Relaxed structures: RbGdO2

Films of RbGdO2 with (11-20) faces were cut to different thicknesses. Each has the bulk's composition, and bare surfaces. The in-plane lattice was held at the bulk's, and all atoms relaxed.

The (11-20) surface of RbGdO2 (R-3m), 3.5 Å film, spin-polarized, relaxed in PBEsol:
8
Lattice="6.7657 0 0 -1.8293 5.8124 0 0 0 14.759" pbc="T T F"
Rb -0.915 2.906 6.302
O 1.63 1.404 6.728
O 3.307 4.408 6.728
Gd 3.383 0 6.828
Gd 2.468 2.906 7.931
O 4.221 1.502 8.031
O 0.715 4.31 8.031
Rb 0 0 8.457

The (11-20) surface of RbGdO2 (R-3m), 3.5 Å film, spin-polarized, relaxed in r2SCAN:
8
Lattice="6.8352 0.0076 0 -1.8415 5.8512 0 0 0 14.759" pbc="T T F"
Rb -0.921 2.926 6.288
O 1.653 1.413 6.709
O 3.34 4.446 6.709
Gd 3.418 0.004 6.845
Gd 2.497 2.929 7.914
O 4.261 1.521 8.05
O 0.732 4.338 8.05
Rb 0 0 8.471

The (11-20) surface of RbGdO2 (R-3m), 5.3 Å film, spin-polarized, relaxed in PBEsol:
12
Lattice="6.7657 0 0 -1.8293 5.8124 0 0 0 16.5181" pbc="T T F"
Rb -0.915 2.906 6.267
O 1.755 1.432 6.632
O 3.181 4.38 6.632
Gd 3.383 0 6.664
Rb 0 0 8.259
O 4.227 1.281 8.259
Gd 2.468 2.906 8.259
O 0.709 4.531 8.259
Gd 3.383 0 9.854
O 1.755 1.432 9.886
O 3.181 4.38 9.886
Rb -0.915 2.906 10.251

The (11-20) surface of RbGdO2 (R-3m), 5.3 Å film, spin-polarized, relaxed in r2SCAN:
12
Lattice="6.8352 0.0076 0 -1.8415 5.8512 0 0 0 16.5181" pbc="T T F"
Rb -0.921 2.926 6.254
O 1.777 1.444 6.619
O 3.217 4.415 6.619
Gd 3.418 0.004 6.656
Rb 0 0 8.259
O 4.268 1.296 8.259
Gd 2.497 2.929 8.259
O 0.726 4.563 8.259
Gd 3.418 0.004 9.862
O 1.777 1.444 9.899
O 3.217 4.415 9.899
Rb -0.921 2.926 10.264

The (11-20) surface of RbGdO2 (R-3m), 7.0 Å film, spin-polarized, relaxed in PBEsol:
16
Lattice="6.7657 0 0 -1.8293 5.8124 0 0 0 18.2771" pbc="T T F"
Rb -0.915 2.906 6.237
Gd 3.383 0 6.734
O 1.686 1.433 6.674
O 3.25 4.379 6.674
Gd 2.468 2.906 8.083
O 4.201 1.332 8.171
O 0.736 4.48 8.171
Rb 0 0 8.282
Rb -0.915 2.906 9.995
O 1.65 1.574 10.106
O 3.286 4.238 10.106
Gd 3.383 0 10.194
Gd 2.468 2.906 11.543
O 4.165 1.473 11.603
O 0.771 4.34 11.603
Rb 0 0 12.04

The (11-20) surface of RbGdO2 (R-3m), 7.0 Å film, spin-polarized, relaxed in r2SCAN:
16
Lattice="6.8352 0.0076 0 -1.8415 5.8512 0 0 0 18.2771" pbc="T T F"
Rb -0.921 2.926 6.212
O 1.707 1.447 6.649
O 3.286 4.412 6.649
Gd 3.418 0.004 6.727
Gd 2.497 2.929 8.067
O 4.24 1.346 8.171
O 0.753 4.513 8.171
Rb 0 0 8.28
Rb -0.921 2.926 9.998
O 1.674 1.588 10.106
O 3.319 4.271 10.106
Gd 3.418 0.004 10.21
Gd 2.497 2.929 11.55
O 4.207 1.487 11.628
O 0.786 4.372 11.628
Rb 0 0 12.065
